Relaxed structures: Sr2TiRuO6

Biaxial strain was applied to Sr2TiRuO6 in the (100) plane. Positive strain is tensile. Indices refer to the conventional cell of the ordered crystal (I4/m). On the cubic axes of the simpler crystal in which Ti and Ru aren't told apart, (100) is of the type {110}. The atoms and the rest of the lattice relaxed, so that the only stress is the imposed one.

Sr2TiRuO6 (I4/m), -1.2% biaxial strain in the (100) plane, spin-polarized, relaxed in PBE (VASP):
{"group": "C2/m", "cell": {"a": 7.87, "b": 7.826, "c": 5.506, "beta": 134.35}, "sites": [["O", "4g", 0, 0.2517, 0], ["O", "4i", 0.2283, 0.5, 0.9585], ["O", "4i", 0.2317, 0, 0.5032], ["Ru", "2a", 0, 0, 0], ["Sr", "4h", 0, 0.2496, 0.5], ["Ti", "2b", 0, 0.5, 0]]}

Sr2TiRuO6 (I4/m), -2.4% biaxial strain in the (100) plane, spin-polarized, relaxed in PBE (VASP):
{"group": "C2/m", "cell": {"a": 7.861, "b": 7.731, "c": 5.439, "beta": 133.7}, "sites": [["O", "4g", 0, 0.252, 0], ["O", "4i", 0.2308, 0.5, 0.9626], ["O", "4i", 0.2347, 0, 0.5034], ["Ru", "2a", 0, 0, 0], ["Sr", "4h", 0, 0.2492, 0.5], ["Ti", "2b", 0, 0.5, 0]]}

Sr2TiRuO6 (I4/m), -3.6% biaxial strain in the (100) plane, spin-polarized, relaxed in PBE (VASP):
{"group": "C2/m", "cell": {"a": 7.859, "b": 7.636, "c": 5.372, "beta": 133.06}, "sites": [["O", "4g", 0, 0.2524, 0], ["O", "4i", 0.2391, 0.5, 0.9791], ["O", "4i", 0.2435, 0, 0.5028], ["Ru", "2a", 0, 0, 0], ["Sr", "4h", 0, 0.2488, 0.5], ["Ti", "2b", 0, 0.5, 0]]}

Sr2TiRuO6 (I4/m), -3.6% biaxial strain in the (100) plane, other dimensions held, spin-polarized, relaxed in PBE (VASP):
{"group": "C2/m", "cell": {"a": 7.741, "b": 7.636, "c": 5.372, "beta": 133.95}, "sites": [["O", "4g", 0, 0.252, 0], ["O", "4i", 0.2264, 0.5, 0.4988], ["O", "4i", 0.2306, 0, 0.9572], ["Ru", "2a", 0, 0, 0], ["Sr", "4h", 0, 0.2493, 0.5], ["Ti", "2b", 0, 0.5, 0]]}
